Relaxed structures: WMo

The crystal structure of WMo was changed from Cmmm to CsCl type, Fd-3m or P21/m. The composition was held, and the atoms and the lattice relaxed within each structure's symmetry.

WMo (Cmmm), relaxed in GAM (VASP):
{"group": "Cmmm", "cell": {"a": 3.159, "b": 4.488, "c": 4.467}, "sites": [["Mo", "2c", 0, 0.5, 0.5], ["W", "2a", 0, 0, 0]]}

WMo (Cmmm), relaxed in AM05 (Quantum ESPRESSO):
{"group": "Cmmm", "cell": {"a": 3.14, "b": 4.451, "c": 4.427}, "sites": [["Mo", "2c", 0, 0.5, 0.5], ["W", "2a", 0, 0, 0]]}

WMo (Pm-3m), relaxed in GAM (VASP):
{"group": "Pm-3m", "cell": {"a": 3.162}, "sites": [["Mo", "1b", 0.5, 0.5, 0.5], ["W", "1a", 0, 0, 0]]}

WMo (Fd-3m), relaxed in GAM (VASP):
{"group": "Fd-3m", "origin": 2, "cell": {"a": 6.326}, "sites": [["Mo", "8b", 0.125, 0.125, 0.625], ["W", "8a", 0.125, 0.125, 0.125]]}

WMo (Fd-3m), relaxed in AM05 (Quantum ESPRESSO):
{"group": "Fd-3m", "origin": 2, "cell": {"a": 6.277}, "sites": [["Mo", "8b", 0.125, 0.125, 0.625], ["W", "8a", 0.125, 0.125, 0.125]]}

WMo (P21/m), relaxed in r2SCAN (our DFT code):
{"group": "P2_1/m", "cell": {"a": 2.74, "b": 4.462, "c": 5.244, "beta": 100.03}, "sites": [["Mo", "2e", 0.3766, 0.75, 0.1254], ["W", "2e", 0.1273, 0.25, 0.375]]}

WMo (P21/m), relaxed in GAM (VASP):
{"group": "P2_1/m", "cell": {"a": 2.74, "b": 4.472, "c": 5.25, "beta": 100.06}, "sites": [["Mo", "2e", 0.3776, 0.75, 0.1255], ["W", "2e", 0.1284, 0.25, 0.3752]]}

WMo (P21/m), relaxed in AM05 (Quantum ESPRESSO):
{"group": "P2_1/m", "cell": {"a": 2.718, "b": 4.436, "c": 5.21, "beta": 100.03}, "sites": [["Mo", "2e", 0.3765, 0.75, 0.1251], ["W", "2e", 0.127, 0.25, 0.3748]]}
